Relaxed structures: Pb2CdS2Se

In Pb2CdS2Se, one Pb atom in 10 was replaced by Al, Ga or Bi. All runs used one cell of 30 atoms, in which the atoms and the lattice relaxed.

Pb2CdS2Se (I4/mmm), relaxed in PBEsol:
{"group": "I4/mmm", "cell": {"a": 4.128, "c": 17.333}, "sites": [["Cd", "2a", 0, 0, 0], ["Pb", "4e", 0, 0, 0.3332], ["S", "4e", 0, 0, 0.1539], ["Se", "2b", 0, 0, 0.5]]}

Al substituting for Pb in Pb2CdS2Se (I4/mmm), 1 in 10, relaxed in PBEsol:
{"group": "I4", "cell": {"a": 9.107, "c": 17.477}, "sites": [["Al", "2a", 0, 0, 0.1584], ["Cd", "2a", 0, 0, 0.7989], ["Cd", "8c", 0.1008, 0.2985, 0.3017], ["Pb", "2a", 0, 0, 0.4723], ["Pb", "8c", 0.0986, 0.2957, 0.9662], ["Pb", "8c", 0.1021, 0.3094, 0.6313], ["S", "2a", 0, 0, 0.6414], ["S", "2a", 0, 0, 0.9502], ["S", "8c", 0.0979, 0.2446, 0.142], ["S", "8c", 0.1006, 0.2986, 0.4565], ["Se", "2a", 0, 0, 0.2992], ["Se", "8c", 0.0947, 0.3038, 0.7972]]}

Al substituting for Pb in Pb2CdS2Se (I4/mmm), 1 in 10, relaxed in r2SCAN:
{"group": "I4", "cell": {"a": 9.218, "c": 17.739}, "sites": [["Al", "2a", 0, 0, 0.1628], ["Cd", "2a", 0, 0, 0.7961], ["Cd", "8c", 0.1008, 0.2984, 0.3024], ["Pb", "2a", 0, 0, 0.473], ["Pb", "8c", 0.0982, 0.2952, 0.9644], ["Pb", "8c", 0.1075, 0.3094, 0.6328], ["S", "2a", 0, 0, 0.6422], ["S", "2a", 0, 0, 0.9448], ["S", "8c", 0.097, 0.2412, 0.1434], ["S", "8c", 0.1013, 0.2983, 0.4553], ["Se", "2a", 0, 0, 0.3006], ["Se", "8c", 0.0949, 0.305, 0.7969]]}

Al substituting for Pb in Pb2CdS2Se (I4/mmm), 1 in 10, relaxed in HSE06:
{"group": "I4", "cell": {"a": 9.221, "c": 17.741}, "sites": [["Al", "2a", 0, 0, 0.1636], ["Cd", "2a", 0, 0, 0.7951], ["Cd", "8c", 0.1002, 0.2983, 0.3028], ["Pb", "2a", 0, 0, 0.4729], ["Pb", "8c", 0.0981, 0.295, 0.9635], ["Pb", "8c", 0.1099, 0.3092, 0.6333], ["S", "2a", 0, 0, 0.6424], ["S", "2a", 0, 0, 0.9428], ["S", "8c", 0.0962, 0.2405, 0.144], ["S", "8c", 0.1013, 0.2983, 0.4551], ["Se", "2a", 0, 0, 0.3012], ["Se", "8c", 0.0947, 0.3058, 0.7968]]}

Ga substituting for Pb in Pb2CdS2Se (I4/mmm), 1 in 10, relaxed in PBEsol:
30
Lattice="-4.1211 -8.2319 0.0299 8.1454 -4.0675 0.0071 -2.0189 6.1209 8.7184" pbc="T T T"
Cd -4.057 -8.157 0.111
Se 6.056 -6.152 0.058
Cd -0.04 -4.073 0.07
Cd 4.07 -4.089 0.067
S -0.061 -8.204 2.556
S 4.01 -8.168 2.678
S -0.01 -0.013 2.717
S -0.044 -4.084 2.765
S 4.042 -4.091 2.783
Pb -2.042 -6.189 2.945
Pb 1.971 -6.172 2.911
Pb 2.041 -2.017 2.935
Pb 6.064 -1.977 2.907
Pb -2.074 -2.052 3.022
Pb -4.123 -4.225 5.822
Pb -0.069 -4.121 5.815
Pb 4 -3.982 5.817
Pb 0.07 0.008 5.8
S 5.606 -1.664 5.946
S 2.462 1.51 5.916
S -2.153 -2.118 6.037
S 1.826 -2.084 6.025
S 1.99 -6.374 6.098
Ga 4.373 0.272 6.365
Se -0.052 -4.213 8.725
Cd -2.066 -2.078 8.695
Cd 1.994 -2.067 8.723
Se -4.114 0.004 8.717
Se -0.043 0.06 8.699
Se -0.002 3.991 8.677

Ga substituting for Pb in Pb2CdS2Se (I4/mmm), 1 in 10, relaxed in r2SCAN:
30
Lattice="-4.1772 -8.3719 0.0646 8.2422 -4.1298 -0.0028 -2.0625 6.1967 8.8341" pbc="T T T"
Cd -4.1 -8.245 0.147
Se 6.102 -6.261 0.067
Cd 4.128 -4.156 0.105
Cd -0.043 -4.128 0.102
S -0.06 -8.335 2.555
S 4.047 -8.289 2.696
S 0.008 -0.014 2.704
S 4.097 -4.153 2.82
S -0.045 -4.142 2.802
Pb 1.997 -6.273 2.922
Pb 2.061 -2.055 2.936
Pb 6.134 -1.991 2.912
Pb -2.057 -6.308 2.982
Pb -2.097 -2.084 3.059
Pb -0.135 -4.211 5.939
Pb 4.034 -4.015 5.916
Pb 0.134 -0.035 5.91
Pb -4.222 -4.273 5.977
S 5.583 -1.677 6.018
S 2.513 1.429 5.969
S -2.231 -2.214 6.163
S 1.768 -2.211 6.164
S 1.973 -6.528 6.276
Ga 4.426 0.265 6.505
Cd -2.105 -2.12 8.806
Se -4.176 -0.011 8.848
Se -0.069 0.051 8.818
Se -0.02 3.993 8.796
Se -0.101 -4.327 8.864
Cd 2.01 -2.122 8.864

Ga substituting for Pb in Pb2CdS2Se (I4/mmm), 1 in 10, relaxed in HSE06:
30
Lattice="-4.1831 -8.3956 0.0355 8.2473 -4.1381 -0.0044 -2.0511 6.2382 8.8742" pbc="T T T"
Cd 4.106 -8.324 0.017
Cd -4.096 -8.224 0.123
Se 6.074 -6.28 0.05
Cd -0.042 -4.122 0.118
Cd 4.12 -4.152 0.182
S -0.077 -8.373 2.481
S 4.021 -8.331 2.667
S -0.007 -0.033 2.696
S -0.066 -4.164 2.809
Pb 2.008 -6.287 2.89
S 4.075 -4.187 2.858
Pb 2.057 -2.05 2.909
Pb 6.144 -1.969 2.906
Pb -2.039 -6.33 2.952
Pb -2.084 -2.077 3.043
Pb 4.055 -3.974 5.942
Pb 0.192 -0.03 5.936
S 2.556 1.421 5.917
Pb -4.228 -4.237 6.006
Pb -0.138 -4.208 5.966
S 5.591 -1.637 6.024
S -2.223 -2.205 6.176
S 1.763 -2.223 6.216
S 1.992 -6.519 6.312
Ga 4.451 0.296 6.534
Cd -2.067 -2.069 8.793
Se -0.054 0.104 8.836
Se -0.028 4.008 8.838
Se -0.123 -4.355 8.877
Se -4.16 0.024 8.86

Bi substituting for Pb in Pb2CdS2Se (I4/mmm), 1 in 10, relaxed in PBEsol:
{"group": "I4", "cell": {"a": 9.208, "c": 17.396}, "sites": [["Bi", "2a", 0, 0, 0.1356], ["Cd", "2a", 0, 0, 0.8013], ["Cd", "8c", 0.1, 0.3015, 0.3012], ["Pb", "2a", 0, 0, 0.4682], ["Pb", "8c", 0.0995, 0.2998, 0.6323], ["Pb", "8c", 0.0999, 0.3006, 0.9662], ["S", "2a", 0, 0, 0.6413], ["S", "2a", 0, 0, 0.9612], ["S", "8c", 0.1003, 0.2991, 0.4551], ["S", "8c", 0.1003, 0.2896, 0.1447], ["Se", "2a", 0, 0, 0.2976], ["Se", "8c", 0.0979, 0.2989, 0.7991]]}

Bi substituting for Pb in Pb2CdS2Se (I4/mmm), 1 in 10, relaxed in r2SCAN:
{"group": "I4", "cell": {"a": 9.322, "c": 17.611}, "sites": [["Bi", "2a", 0, 0, 0.1382], ["Cd", "2a", 0, 0, 0.8012], ["Cd", "8c", 0.0999, 0.302, 0.3013], ["Pb", "2a", 0, 0, 0.4678], ["Pb", "8c", 0.0999, 0.3, 0.9648], ["Pb", "8c", 0.1014, 0.2993, 0.6339], ["S", "2a", 0, 0, 0.643], ["S", "2a", 0, 0, 0.9574], ["S", "8c", 0.1006, 0.2987, 0.4537], ["S", "8c", 0.1007, 0.2878, 0.146], ["Se", "2a", 0, 0, 0.2976], ["Se", "8c", 0.098, 0.3, 0.7989]]}

Bi substituting for Pb in Pb2CdS2Se (I4/mmm), 1 in 10, relaxed in HSE06:
{"group": "I4", "cell": {"a": 9.319, "c": 17.598}, "sites": [["Bi", "2a", 0, 0, 0.1392], ["Cd", "2a", 0, 0, 0.8013], ["Cd", "8c", 0.0997, 0.3023, 0.3014], ["Pb", "2a", 0, 0, 0.4677], ["Pb", "8c", 0.1, 0.2997, 0.9644], ["Pb", "8c", 0.1022, 0.2991, 0.6344], ["S", "2a", 0, 0, 0.6425], ["S", "2a", 0, 0, 0.9571], ["S", "8c", 0.1005, 0.2987, 0.4535], ["S", "8c", 0.1006, 0.2869, 0.1462], ["Se", "2a", 0, 0, 0.2971], ["Se", "8c", 0.0975, 0.2998, 0.7988]]}
